Relaxed structures: WReS3Se

In WReS3Se, every W atom was replaced by Ti or Nb. Each began in the structure of WReS3Se, and the atoms and the lattice relaxed within its symmetry.

TiReS3Se (P3m1), held on the lattice of WReS3Se, spin-polarized, relaxed in PBE+D3(BJ) (GPAW):
{"group": "P3m1", "cell": {"a": 3.212, "c": 12.046}, "sites": [["Re", "1b", "1/3", "2/3", 0.7467], ["S", "1b", "1/3", "2/3", 0.3832], ["S", "1c", "2/3", "1/3", 0.6218], ["S", "1c", "2/3", "1/3", 0.8721], ["Se", "1b", "1/3", "2/3", 0.1164], ["Ti", "1c", "2/3", "1/3", 0.2597]]}
